Mo4N3 (Imm2)

The starting structure is a calculated one from the Open Quantum Materials Database.

The geometry is from r2SCAN (our DFT code, 500 eV cutoff) under symmetry constraints. Values from PBEsol (our DFT code), the machine-learned potential PET-MAD-S 1.6 and the hybrid HSE06 (our DFT code) follow a separate relaxation.

Computing times, on virtual CPUs of a shared AMD EPYC server
Method | k-points | One run
r2SCAN (our DFT code) | 14×14×14 | 98 s on 2 CPUs
r2SCAN (VASP) | 14×14×14 | not given
PBEsol (our DFT code) | 14×14×14 | 91 s on 1 CPU
r2SCAN+D3(BJ) (our DFT code) | 14×14×14 | 3.2 min on 2 CPUs
MS-B86bl (VASP) | 14×14×14 | not given
HSE06 (our DFT code) | 13×13×13 | 55 s on 16 CPUs
PET-MAD-S 1.6 | n/a | under 1 s on 1 CPU
PBEsol+DMFT (w2dynamics) | 14×14×14 | not given
One run is the wall time to compute the 7-atom cell from scratch, at fixed geometry with those k-points, plus any analysis of its bands, orbitals and charges, which differs between methods. DMFT's k-points and times are for primitive cells, which can have fewer atoms, and one run covers its bands and all the iterations of its loop.

HSE06 tends to make a metal's bands too wide and its moments too large, so a GGA is often nearer to measurement. The density of states is a broadened average over interpolated bands, and can be 20% or more from the value at the Fermi level itself.

The crystal is orthorhombic (Imm2). Its primitive cell in fractional coordinates:
a, b, c = 2.854, 5.355, 5.355 Å; α, β, γ = 91.2°, 74.54°, 105.46°
N 0.5 0.4374 0.4374
N 0.3 0.9134 0.3134
N 0.7 0.3134 0.9134
Mo 0 0.9996 0.9996
Mo 0 0.6502 0.6502
Mo 0.2038 0.5314 0.1237
Mo 0.7962 0.1237 0.5314

Property | r2SCAN | PBEsol | PET-MAD-S 1.6 | HSE06
Formation energy (eV/atom) | −0.465 | −0.549 | −0.469 | −0.364
Bulk modulus (GPa) | n/a | 364 | 287 | n/a
Density of states within 0.4 eV of E_F (states/eV per atom) | 0.43 | 0.44 | n/a | 0.33
Shear modulus (GPa) | n/a | 194 | 135 | n/a

At 0 K, PBEsol finds no imaginary vibration at the zone centre.